Relaxed structures: In3Sb2

Films of In3Sb2 with (10-10) faces were cut to different thicknesses. Each has the bulk's composition, and bare surfaces. The in-plane lattice was held at the bulk's, and all atoms relaxed.

In3Sb2 (P-3m1), relaxed in r2SCAN:
{"group": "P-3m1", "cell": {"a": 4.916, "c": 7.431}, "sites": [["In", "1a", 0, 0, 0], ["In", "2d", "1/3", "2/3", 0.357], ["Sb", "2d", "1/3", "2/3", 0.7688]]}

In3Sb2 (P-3m1), relaxed in PBEsol:
{"group": "P-3m1", "cell": {"a": 4.913, "c": 7.073}, "sites": [["In", "1a", 0, 0, 0], ["In", "2d", "1/3", "2/3", 0.3521], ["Sb", "2d", "1/3", "2/3", 0.7814]]}

In3Sb2 (P-3m1), relaxed in r2SCAN+SOC:
{"group": "P-3m1", "cell": {"a": 4.917, "c": 7.423}, "sites": [["In", "1a", 0, 0, 0], ["In", "2d", "1/3", "2/3", 0.3568], ["Sb", "2d", "1/3", "2/3", 0.7688]]}

The (10-10) surface of In3Sb2 (P-3m1), 4.2 Å film, relaxed in r2SCAN:
5
Lattice="4.9149 0 0 0 7.4322 0 0 0 15.8296" pbc="T T F"
In 0 2.433 6.596
Sb 0 6.668 6.585
In 2.457 0 7.915
Sb 0 0.764 9.244
In 0 5 9.234

The (10-10) surface of In3Sb2 (P-3m1), 4.2 Å film, relaxed in PBEsol:
5
Lattice="4.9125 0 0 0 7.0764 0 0 0 15.8296" pbc="T T F"
In 0 2.405 6.527
Sb 0 6.239 6.632
In 2.456 0 7.915
Sb 0 0.838 9.197
In 0 4.671 9.303

The (10-10) surface of In3Sb2 (P-3m1), 4.2 Å film, relaxed in r2SCAN+SOC:
5
Lattice="4.9165 0 0 0 7.4244 0 0 0 15.8296" pbc="T T F"
In 0 2.427 6.605
Sb 0 6.662 6.581
In 2.458 0 7.915
Sb 0 0.763 9.249
In 0 4.997 9.225

The (10-10) surface of In3Sb2 (P-3m1), 8.5 Å film, relaxed in r2SCAN:
10
Lattice="4.9149 0 0 0 7.4322 0 0 0 20.0739" pbc="T T F"
Sb 0 4.562 6.461
In 0 1.267 6.962
In 2.457 6.308 6.969
In 0 4.496 9.269
Sb 0 1.526 9.994
Sb 2.457 5.906 10.08
In 2.457 2.936 10.805
In 0 1.125 13.105
In 2.457 6.165 13.112
Sb 2.457 2.87 13.613

The (10-10) surface of In3Sb2 (P-3m1), 8.5 Å film, relaxed in PBEsol:
10
Lattice="4.9125 0 0 0 7.0764 0 0 0 20.0739" pbc="T T F"
Sb 0 4.372 6.508
In 0 1.281 7.009
In 2.456 6.147 7.01
In 0 4.322 9.325
Sb 0 1.272 9.991
Sb 2.456 5.804 10.083
In 2.456 2.755 10.749
In 0 0.929 13.064
In 2.456 5.795 13.065
Sb 2.456 2.704 13.566

The (10-10) surface of In3Sb2 (P-3m1), 8.5 Å film, relaxed in r2SCAN+SOC:
10
Lattice="4.9165 0 0 0 7.4244 0 0 0 20.0739" pbc="T T F"
Sb 0 4.552 6.452
In 0 1.268 6.962
In 2.458 6.302 6.971
In 0 4.492 9.261
Sb 0 1.527 9.993
Sb 2.458 5.897 10.08
In 2.458 2.933 10.813
In 0 1.122 13.103
In 2.458 6.156 13.112
Sb 2.458 2.872 13.622

The (10-10) surface of In3Sb2 (P-3m1), 12.7 Å film, relaxed in r2SCAN:
15
Lattice="4.9149 0 0 0 7.4322 0 0 0 24.3182" pbc="T T F"
Sb 0 5.521 6.47
In 0 2.086 6.569
In 2.457 7.221 6.791
In 0 4.862 9.225
Sb 0 1.898 9.586
Sb 2.457 5.743 10.651
In 2.457 2.705 10.885
In 0 0 12.159
In 2.457 4.728 13.433
Sb 2.457 1.689 13.667
Sb 0 5.534 14.732
In 0 2.57 15.093
In 2.457 0.211 17.527
In 0 5.346 17.749
Sb 0 1.911 17.848

The (10-10) surface of In3Sb2 (P-3m1), 12.7 Å film, relaxed in PBEsol:
15
Lattice="4.9125 0 0 0 7.0764 0 0 0 24.3182" pbc="T T F"
Sb 0 5.207 6.524
In 0 1.895 6.69
In 2.456 6.748 7.295
In 0 4.624 9.278
Sb 0 1.666 9.664
Sb 2.456 5.647 10.59
In 2.456 2.59 10.901
In 0 0 12.159
In 2.456 4.487 13.417
Sb 2.456 1.429 13.728
Sb 0 5.411 14.654
In 0 2.452 15.04
In 2.456 0.329 17.023
In 0 5.182 17.628
Sb 0 1.869 17.794

The (10-10) surface of In3Sb2 (P-3m1), 12.7 Å film, relaxed in r2SCAN+SOC:
15
Lattice="4.9165 0 0 0 7.4244 0 0 0 24.3182" pbc="T T F"
Sb 0 5.512 6.474
In 0 2.064 6.576
In 2.458 7.211 6.803
In 0 4.861 9.229
Sb 0 1.897 9.591
Sb 2.458 5.741 10.651
In 2.458 2.703 10.886
In 0 0 12.159
In 2.458 4.721 13.432
Sb 2.458 1.683 13.668
Sb 0 5.527 14.727
In 0 2.564 15.089
In 2.458 0.213 17.515
In 0 5.36 17.742
Sb 0 1.912 17.844

The (10-10) surface of In3Sb2 (P-3m1), 17.0 Å film, relaxed in r2SCAN:
20
Lattice="4.9149 0 0 0 7.4322 0 0 0 28.5626" pbc="T T F"
In 0 2.183 6.536
Sb 0 5.602 6.557
In 2.457 7.336 6.819
In 0 4.931 9.29
Sb 0 1.932 9.555
Sb 2.457 5.816 10.746
In 2.457 2.784 10.84
In 0 0.066 12.093
In 2.457 4.812 13.528
Sb 2.457 1.758 13.651
Sb 0 5.674 14.912
In 0 2.62 15.035
In 2.457 7.367 16.469
In 0 4.648 17.723
Sb 0 1.616 17.816
Sb 2.457 5.5 19.008
In 2.457 2.501 19.273
In 0 0.096 21.744
Sb 2.457 1.83 22.005
In 2.457 5.249 22.026

The (10-10) surface of In3Sb2 (P-3m1), 17.0 Å film, relaxed in PBEsol:
20
Lattice="4.9125 0 0 0 7.0764 0 0 0 28.5626" pbc="T T F"
In 0 2.177 6.622
Sb 0 5.422 6.63
In 2.456 7.06 7.189
In 0 4.707 9.35
Sb 0 1.71 9.594
Sb 2.456 5.728 10.685
In 2.456 2.667 10.834
In 0 0.07 12.178
In 2.456 4.637 13.475
Sb 2.456 1.589 13.662
Sb 0 5.488 14.901
In 0 2.439 15.087
In 2.456 7.007 16.384
In 0 4.41 17.729
Sb 0 1.348 17.878
Sb 2.456 5.366 18.969
In 2.456 2.369 19.212
In 0 0.016 21.373
Sb 2.456 1.654 21.932
In 2.456 4.9 21.94

The (10-10) surface of In3Sb2 (P-3m1), 17.0 Å film, relaxed in r2SCAN+SOC:
20
Lattice="4.9165 0 0 0 7.4244 0 0 0 28.5626" pbc="T T F"
In 0 2.167 6.545
Sb 0 5.593 6.557
In 2.458 7.326 6.832
In 0 4.932 9.292
Sb 0 1.933 9.563
Sb 2.458 5.818 10.746
In 2.458 2.786 10.844
In 0 0.066 12.094
In 2.458 4.809 13.527
Sb 2.458 1.754 13.654
Sb 0 5.671 14.909
In 0 2.616 15.035
In 2.458 7.358 16.468
In 0 4.638 17.718
Sb 0 1.606 17.817
Sb 2.458 5.491 18.999
In 2.458 2.492 19.271
In 0 0.099 21.731
Sb 2.458 1.832 22.006
In 2.458 5.258 22.018
